Relaxed structures: In3GaSb4

The Ga and In atoms of In3GaSb4 were arranged in different patterns on the sites that they share. All patterns used one cell of 16 atoms with 8 of these sites, and the atoms and the lattice relaxed.

In3GaSb4 (P-4m2), relaxed in PBEsol (VASP):
{"group": "P-4m2", "cell": {"a": 4.536, "c": 12.866}, "sites": [["Ga", "1d", 0, 0, 0.5], ["In", "1a", 0, 0, 0], ["In", "2f", 0.5, 0.5, 0.2576], ["Sb", "2g", 0, 0.5, 0.1288], ["Sb", "2g", 0, 0.5, 0.6129]]}

In3GaSb4 (I-42m), relaxed in r2SCAN (VASP):
{"group": "I-42m", "cell": {"a": 6.454, "c": 25.764}, "sites": [["Ga", "4e", 0, 0, 0.1236], ["In", "4c", 0, 0.5, 0], ["In", "4d", 0, 0.5, 0.25], ["In", "4e", 0, 0, 0.3732], ["Sb", "8i", 0.2362, 0.2362, 0.8146], ["Sb", "8i", 0.2428, 0.2428, 0.0648]]}

In3GaSb4 (I-42m), relaxed in PBEsol (VASP):
{"group": "I-42m", "cell": {"a": 6.423, "c": 25.633}, "sites": [["Ga", "4e", 0, 0, 0.1233], ["In", "4c", 0, 0.5, 0], ["In", "4d", 0, 0.5, 0.25], ["In", "4e", 0, 0, 0.3729], ["Sb", "8i", 0.2359, 0.2359, 0.8146], ["Sb", "8i", 0.2433, 0.2433, 0.0648]]}

In3GaSb4 (I212121), relaxed in PBEsol (VASP):
{"group": "I2_12_12_1", "cell": {"a": 6.417, "b": 6.428, "c": 25.63}, "sites": [["Ga", "4c", 0, 0.25, 0.4398], ["In", "4c", 0, 0.25, 0.1878], ["In", "4c", 0, 0.25, 0.6831], ["In", "4c", 0, 0.25, 0.9393], ["Sb", "4a", 0.2407, 0, 0.75], ["Sb", "4b", 0.25, 0.0197, 0.5], ["Sb", "8d", 0.2346, 0.4938, 0.3792]]}
